Relaxed structures: W3VCN

Biaxial strain was applied to W3VCN in the (010) plane. Positive strain is tensile. Indices refer to the conventional cell of the ordered crystal (Imm2). On the tetragonal axes of the simpler crystal in which W and V aren't told apart, (010) is of the type {100}. The atoms and the rest of the lattice relaxed, so that the only stress is the imposed one.

W3VCN (Imm2), relaxed in HSE12s:
{"group": "Imm2", "cell": {"a": 4.194, "b": 4.214, "c": 7.814}, "sites": [["C", "2b", 0, 0.5, 0.2481], ["N", "2a", 0, 0, 0.9995], ["V", "2a", 0, 0, 0.7405], ["W", "2a", 0, 0, 0.2679], ["W", "2b", 0, 0.5, 0.5146], ["W", "2b", 0, 0.5, 0.9794]]}

W3VCN (Imm2), -3% biaxial strain in the (010) plane, relaxed in r2SCAN:
{"group": "Imm2", "cell": {"a": 4.089, "b": 4.308, "c": 7.632}, "sites": [["C", "2b", 0, 0.5, 0.2498], ["N", "2a", 0, 0, 0.9966], ["V", "2a", 0, 0, 0.7363], ["W", "2a", 0, 0, 0.2679], ["W", "2b", 0, 0.5, 0.5168], ["W", "2b", 0, 0.5, 0.9826]]}

W3VCN (Imm2), -3% biaxial strain in the (010) plane, relaxed in PBEsol:
{"group": "Imm2", "cell": {"a": 4.062, "b": 4.28, "c": 7.631}, "sites": [["C", "2b", 0, 0.5, 0.2502], ["N", "2a", 0, 0, 0.9959], ["V", "2a", 0, 0, 0.7377], ["W", "2a", 0, 0, 0.2662], ["W", "2b", 0, 0.5, 0.5159], ["W", "2b", 0, 0.5, 0.9841]]}

W3VCN (Imm2), -3% biaxial strain in the (010) plane, relaxed in HSE06:
{"group": "Imm2", "cell": {"a": 4.071, "b": 4.279, "c": 7.607}, "sites": [["C", "2b", 0, 0.5, 0.2498], ["N", "2a", 0, 0, 0.9969], ["V", "2a", 0, 0, 0.737], ["W", "2a", 0, 0, 0.2677], ["W", "2b", 0, 0.5, 0.5173], ["W", "2b", 0, 0.5, 0.9813]]}

W3VCN (Imm2), -3% biaxial strain in the (010) plane, relaxed in HSE12s:
{"group": "Imm2", "cell": {"a": 4.067, "b": 4.27, "c": 7.579}, "sites": [["C", "2b", 0, 0.5, 0.2496], ["N", "2a", 0, 0, 0.9973], ["V", "2a", 0, 0, 0.7372], ["W", "2a", 0, 0, 0.268], ["W", "2b", 0, 0.5, 0.5178], ["W", "2b", 0, 0.5, 0.9802]]}

W3VCN (Imm2), -1.5% biaxial strain in the (010) plane, relaxed in r2SCAN:
{"group": "Imm2", "cell": {"a": 4.152, "b": 4.277, "c": 7.75}, "sites": [["C", "2b", 0, 0.5, 0.2491], ["N", "2a", 0, 0, 0.9975], ["V", "2a", 0, 0, 0.7382], ["W", "2a", 0, 0, 0.2673], ["W", "2b", 0, 0.5, 0.5149], ["W", "2b", 0, 0.5, 0.983]]}

W3VCN (Imm2), -1.5% biaxial strain in the (010) plane, relaxed in PBEsol:
{"group": "Imm2", "cell": {"a": 4.125, "b": 4.253, "c": 7.749}, "sites": [["C", "2b", 0, 0.5, 0.2494], ["N", "2a", 0, 0, 0.9968], ["V", "2a", 0, 0, 0.7399], ["W", "2a", 0, 0, 0.2653], ["W", "2b", 0, 0.5, 0.5137], ["W", "2b", 0, 0.5, 0.9848]]}

W3VCN (Imm2), -1.5% biaxial strain in the (010) plane, relaxed in HSE06:
{"group": "Imm2", "cell": {"a": 4.134, "b": 4.25, "c": 7.725}, "sites": [["C", "2b", 0, 0.5, 0.2489], ["N", "2a", 0, 0, 0.998], ["V", "2a", 0, 0, 0.739], ["W", "2a", 0, 0, 0.2675], ["W", "2b", 0, 0.5, 0.5155], ["W", "2b", 0, 0.5, 0.9812]]}

W3VCN (Imm2), -1.5% biaxial strain in the (010) plane, relaxed in HSE12s:
{"group": "Imm2", "cell": {"a": 4.13, "b": 4.241, "c": 7.696}, "sites": [["C", "2b", 0, 0.5, 0.2488], ["N", "2a", 0, 0, 0.9984], ["V", "2a", 0, 0, 0.7389], ["W", "2a", 0, 0, 0.2679], ["W", "2b", 0, 0.5, 0.5162], ["W", "2b", 0, 0.5, 0.9798]]}

W3VCN (Imm2), +1.5% biaxial strain in the (010) plane, relaxed in r2SCAN:
{"group": "Imm2", "cell": {"a": 4.226, "b": 4.279, "c": 7.986}, "sites": [["C", "2b", 0, 0.5, 0.2527], ["N", "2a", 0, 0, 0.0005], ["V", "2a", 0, 0, 0.258], ["W", "2a", 0, 0, 0.7331], ["W", "2b", 0, 0.5, 0.5163], ["W", "2b", 0, 0.5, 0.9895]]}

W3VCN (Imm2), +1.5% biaxial strain in the (010) plane, relaxed in PBEsol:
{"group": "Imm2", "cell": {"a": 4.206, "b": 4.251, "c": 7.985}, "sites": [["C", "2b", 0, 0.5, 0.2519], ["N", "2a", 0, 0, 0.0016], ["V", "2a", 0, 0, 0.2559], ["W", "2a", 0, 0, 0.7361], ["W", "2b", 0, 0.5, 0.5134], ["W", "2b", 0, 0.5, 0.991]]}

W3VCN (Imm2), +1.5% biaxial strain in the (010) plane, relaxed in HSE06:
{"group": "Imm2", "cell": {"a": 4.2, "b": 4.26, "c": 7.96}, "sites": [["C", "2b", 0, 0.5, 0.2531], ["N", "2a", 0, 0, 0.9996], ["V", "2a", 0, 0, 0.2571], ["W", "2a", 0, 0, 0.7321], ["W", "2b", 0, 0.5, 0.5197], ["W", "2b", 0, 0.5, 0.9885]]}

W3VCN (Imm2), +1.5% biaxial strain in the (010) plane, relaxed in HSE12s:
{"group": "Imm2", "cell": {"a": 4.19, "b": 4.256, "c": 7.931}, "sites": [["C", "2b", 0, 0.5, 0.2528], ["N", "2a", 0, 0, 0.9993], ["V", "2a", 0, 0, 0.258], ["W", "2a", 0, 0, 0.7318], ["W", "2b", 0, 0.5, 0.5211], ["W", "2b", 0, 0.5, 0.987]]}

W3VCN (Imm2), +3% biaxial strain in the (010) plane, relaxed in r2SCAN:
{"group": "Imm2", "cell": {"a": 4.202, "b": 4.342, "c": 8.104}, "sites": [["C", "2b", 0, 0.5, 0.2542], ["N", "2a", 0, 0, 0.999], ["V", "2a", 0, 0, 0.2557], ["W", "2a", 0, 0, 0.7322], ["W", "2b", 0, 0.5, 0.5167], ["W", "2b", 0, 0.5, 0.9923]]}

W3VCN (Imm2), +3% biaxial strain in the (010) plane, relaxed in PBEsol:
{"group": "Imm2", "cell": {"a": 4.186, "b": 4.314, "c": 8.103}, "sites": [["C", "2b", 0, 0.5, 0.2524], ["N", "2a", 0, 0, 0.0011], ["V", "2a", 0, 0, 0.2539], ["W", "2a", 0, 0, 0.737], ["W", "2b", 0, 0.5, 0.512], ["W", "2b", 0, 0.5, 0.9935]]}

W3VCN (Imm2), +3% biaxial strain in the (010) plane, relaxed in HSE06:
{"group": "Imm2", "cell": {"a": 4.178, "b": 4.323, "c": 8.078}, "sites": [["C", "2b", 0, 0.5, 0.2544], ["N", "2a", 0, 0, 0.9981], ["V", "2a", 0, 0, 0.255], ["W", "2a", 0, 0, 0.7311], ["W", "2b", 0, 0.5, 0.5205], ["W", "2b", 0, 0.5, 0.9909]]}

W3VCN (Imm2), +3% biaxial strain in the (010) plane, relaxed in HSE12s:
{"group": "Imm2", "cell": {"a": 4.166, "b": 4.319, "c": 8.048}, "sites": [["C", "2b", 0, 0.5, 0.2539], ["N", "2a", 0, 0, 0.9978], ["V", "2a", 0, 0, 0.2564], ["W", "2a", 0, 0, 0.731], ["W", "2b", 0, 0.5, 0.5221], ["W", "2b", 0, 0.5, 0.9888]]}

W3VCN (Imm2), +3% biaxial strain in the (010) plane, other dimensions held, relaxed in r2SCAN:
{"group": "Imm2", "cell": {"a": 4.25, "b": 4.342, "c": 8.104}, "sites": [["C", "2b", 0, 0.5, 0.2541], ["N", "2a", 0, 0, 0.999], ["V", "2a", 0, 0, 0.255], ["W", "2a", 0, 0, 0.7323], ["W", "2b", 0, 0.5, 0.5162], ["W", "2b", 0, 0.5, 0.9933]]}

W3VCN (Imm2), +3% biaxial strain in the (010) plane, other dimensions held, relaxed in PBEsol:
{"group": "Imm2", "cell": {"a": 4.228, "b": 4.314, "c": 8.103}, "sites": [["C", "2b", 0, 0.5, 0.2529], ["N", "2a", 0, 0, 0.0007], ["V", "2a", 0, 0, 0.2529], ["W", "2a", 0, 0, 0.7367], ["W", "2b", 0, 0.5, 0.5122], ["W", "2b", 0, 0.5, 0.9947]]}

W3VCN (Imm2), +3% biaxial strain in the (010) plane, other dimensions held, relaxed in HSE06:
{"group": "Imm2", "cell": {"a": 4.225, "b": 4.323, "c": 8.078}, "sites": [["C", "2b", 0, 0.5, 0.2541], ["N", "2a", 0, 0, 0.9982], ["V", "2a", 0, 0, 0.2547], ["W", "2a", 0, 0, 0.7313], ["W", "2b", 0, 0.5, 0.52], ["W", "2b", 0, 0.5, 0.9917]]}

W3VCN (Imm2), +3% biaxial strain in the (010) plane, other dimensions held, relaxed in HSE12s:
{"group": "Imm2", "cell": {"a": 4.214, "b": 4.319, "c": 8.048}, "sites": [["C", "2b", 0, 0.5, 0.2538], ["N", "2a", 0, 0, 0.9978], ["V", "2a", 0, 0, 0.2557], ["W", "2a", 0, 0, 0.731], ["W", "2b", 0, 0.5, 0.5218], ["W", "2b", 0, 0.5, 0.9899]]}
